Crystal record: Y4Zr4Bi3Sb (Amm2)

This crystal was modelled from YZrSb (I4/mmm) by replacing 75% of the Sb by Bi in an ordered pattern.

VASP relaxed the cell in r2SCAN, with PBE PAW potentials (Y_sv, Zr_sv, Sb, Bi_d), a 450 eV cutoff, Gaussian smearing of 0.1 eV. A copy was also relaxed with PBEsol (VASP) and the machine-learned potential PET-OMat-S.

Computing times, on virtual CPUs of a shared AMD EPYC server
Method | k-points | One run
r2SCAN (VASP) | 6×6×6 | 3.7 min on 16 CPUs
PBEsol (VASP) | 6×6×6 | 3 min on 12 CPUs
PET-OMat-S | n/a | under 1 s on 1 CPU
One run is the wall time to compute the 12-atom cell from scratch, at fixed geometry with those k-points, plus any analysis of its bands, orbitals and charges, which differs between methods.

The density of states is a broadened average over interpolated bands, and can be 20% or more from the value at the Fermi level itself.

data_Y4Zr4Bi3Sb
_symmetry_space_group_name_H-M 'Amm2'
_symmetry_Int_Tables_number 38
_cell_length_a 6.108
_cell_length_b 6.109
_cell_length_c 16.898
_cell_angle_alpha 90
_cell_angle_beta 90
_cell_angle_gamma 90
loop_
_atom_site_label
_atom_site_fract_x
_atom_site_fract_y
_atom_site_fract_z
Y1 0 0 0.1751
Y2 0.5 0 0.6754
Y3 0.5 0 0.3241
Y4 0 0 0.8213
Zr1 0.2488 0.2512 0.0012
Bi1 0 0 0.3658
Bi2 0.5 0 0.8666
Bi3 0.5 0 0.1344
Sb1 0 0 0.6324

At 0 K, PET-OMat-S finds no imaginary vibration in a supercell of 48 atoms.

Method | Formation energy (eV/atom) | Volume per atom (Å³) | Bulk modulus (GPa) | Density of states within 0.4 eV of E_F (states/eV per atom)
r2SCAN | −0.758 | 26.27 | n/a | 0.91
PBEsol | −0.709 | 25.24 | n/a | 0.90
PET-OMat-S | −0.633 | 26.36 | 75 | n/a

It has no band gap in r2SCAN, and the states at the Fermi level are mainly Zr d and Y d.